Relaxed structures: In2GaP2As

In In2GaP2As, every In atom was replaced by Al or Sb. Each began in the structure of In2GaP2As, and the atoms and the lattice relaxed within its symmetry.

In2GaP2As (Cm), relaxed in PBE (VASP):
{"group": "Cm", "cell": {"a": 15.484, "b": 4.144, "c": 9.927, "beta": 105.92}, "sites": [["As", "2a", 0.103, 0, 0.5638], ["As", "2a", 0.4356, 0, 0.2277], ["Ga", "2a", 0.0598, 0.5, 0.1124], ["Ga", "2a", 0.2218, 0, 0.4364], ["In", "2a", 0.1126, 0.5, 0.7277], ["In", "2a", 0.2732, 0, 0.0563], ["In", "2a", 0.3891, 0.5, 0.7792], ["In", "2a", 0.441, 0.5, 0.39], ["P", "2a", 0.1482, 0, 0.1847], ["P", "2a", 0.2645, 0.5, 0.9051], ["P", "2a", 0.3105, 0.5, 0.5066], ["P", "2a", 0.4908, 0, 0.8602]]}

In2GaP2As (Cm), relaxed in AM05 (SIESTA):
{"group": "Cm", "cell": {"a": 15.375, "b": 4.118, "c": 9.858, "beta": 105.9}, "sites": [["As", "2a", 0.103, 0, 0.5638], ["As", "2a", 0.4354, 0, 0.2277], ["Ga", "2a", 0.0598, 0.5, 0.1126], ["Ga", "2a", 0.2219, 0, 0.4367], ["In", "2a", 0.1125, 0.5, 0.7274], ["In", "2a", 0.2731, 0, 0.0565], ["In", "2a", 0.3891, 0.5, 0.779], ["In", "2a", 0.4412, 0.5, 0.3899], ["P", "2a", 0.1481, 0, 0.1848], ["P", "2a", 0.2645, 0.5, 0.905], ["P", "2a", 0.3106, 0.5, 0.5066], ["P", "2a", 0.4908, 0, 0.8601]]}

Al2GaP2As (Cm), relaxed in PBE (VASP):
{"group": "Cm", "cell": {"a": 14.639, "b": 3.938, "c": 9.406, "beta": 105.77}, "sites": [["Al", "2a", 0.1116, 0.5, 0.7295], ["Al", "2a", 0.2751, 0, 0.0497], ["Al", "2a", 0.3885, 0.5, 0.7789], ["Al", "2a", 0.4415, 0.5, 0.3924], ["As", "2a", 0.0981, 0, 0.5711], ["As", "2a", 0.4296, 0, 0.2346], ["Ga", "2a", 0.0582, 0.5, 0.1094], ["Ga", "2a", 0.2245, 0, 0.4409], ["P", "2a", 0.1543, 0, 0.1778], ["P", "2a", 0.264, 0.5, 0.9022], ["P", "2a", 0.3195, 0.5, 0.516], ["P", "2a", 0.4851, 0, 0.8474]]}

Al2GaP2As (Cm), relaxed in AM05 (SIESTA):
{"group": "Cm", "cell": {"a": 14.584, "b": 3.924, "c": 9.371, "beta": 105.76}, "sites": [["Al", "2a", 0.1116, 0.5, 0.7293], ["Al", "2a", 0.2749, 0, 0.0501], ["Al", "2a", 0.3885, 0.5, 0.779], ["Al", "2a", 0.4417, 0.5, 0.3921], ["As", "2a", 0.0983, 0, 0.5709], ["As", "2a", 0.4297, 0, 0.2342], ["Ga", "2a", 0.0582, 0.5, 0.1095], ["Ga", "2a", 0.2245, 0, 0.4409], ["P", "2a", 0.1539, 0, 0.1783], ["P", "2a", 0.2641, 0.5, 0.9024], ["P", "2a", 0.3193, 0.5, 0.5156], ["P", "2a", 0.4853, 0, 0.8478]]}

Sb2GaP2As (Cm), relaxed in AM05 (SIESTA):
{"group": "Cm", "cell": {"a": 17.668, "b": 3.838, "c": 9.96, "beta": 93.44}, "sites": [["As", "2a", 0.0759, 0, 0.4393], ["As", "2a", 0.4309, 0, 0.7454], ["Ga", "2a", 0.0597, 0.5, 0.8764], ["Ga", "2a", 0.1729, 0, 0.6342], ["P", "2a", 0.0282, 0.5, 0.1079], ["P", "2a", 0.1332, 0, 0.8568], ["P", "2a", 0.2438, 0.5, 0.5743], ["P", "2a", 0.312, 0.5, 0.0549], ["Sb", "2a", 0.1576, 0.5, 0.3266], ["Sb", "2a", 0.2972, 0, 0.8821], ["Sb", "2a", 0.394, 0.5, 0.5644], ["Sb", "2a", 0.4446, 0.5, 0.1876]]}

Sb2GaP2As (Cm), held on the lattice of In2GaP2As, relaxed in PBE (VASP):
{"group": "Cm", "cell": {"a": 15.483, "b": 4.145, "c": 9.927, "beta": 105.93}, "sites": [["As", "2a", 0.0912, 0, 0.5786], ["As", "2a", 0.375, 0, 0.1724], ["Ga", "2a", 0.0273, 0.5, 0.1226], ["Ga", "2a", 0.2069, 0, 0.4418], ["P", "2a", 0.0701, 0.5, 0.8963], ["P", "2a", 0.1074, 0, 0.2122], ["P", "2a", 0.2946, 0.5, 0.5099], ["P", "2a", 0.35, 0.5, 0.9386], ["Sb", "2a", 0.1816, 0, 0.014], ["Sb", "2a", 0.1908, 0.5, 0.731], ["Sb", "2a", 0.4162, 0.5, 0.3641], ["Sb", "2a", 0.439, 0.5, 0.7683]]}

Sb2GaP2As (Cm), held on the lattice of In2GaP2As, relaxed in AM05 (SIESTA):
{"group": "Cm", "cell": {"a": 15.374, "b": 4.118, "c": 9.857, "beta": 105.91}, "sites": [["As", "2a", 0.0879, 0, 0.578], ["As", "2a", 0.3757, 0, 0.1672], ["Ga", "2a", 0.0294, 0.5, 0.121], ["Ga", "2a", 0.206, 0, 0.4432], ["P", "2a", 0.0681, 0.5, 0.8938], ["P", "2a", 0.108, 0, 0.2122], ["P", "2a", 0.2933, 0.5, 0.5134], ["P", "2a", 0.3499, 0.5, 0.9441], ["Sb", "2a", 0.184, 0, 0.0134], ["Sb", "2a", 0.1915, 0.5, 0.7288], ["Sb", "2a", 0.4148, 0.5, 0.3628], ["Sb", "2a", 0.4416, 0.5, 0.7719]]}
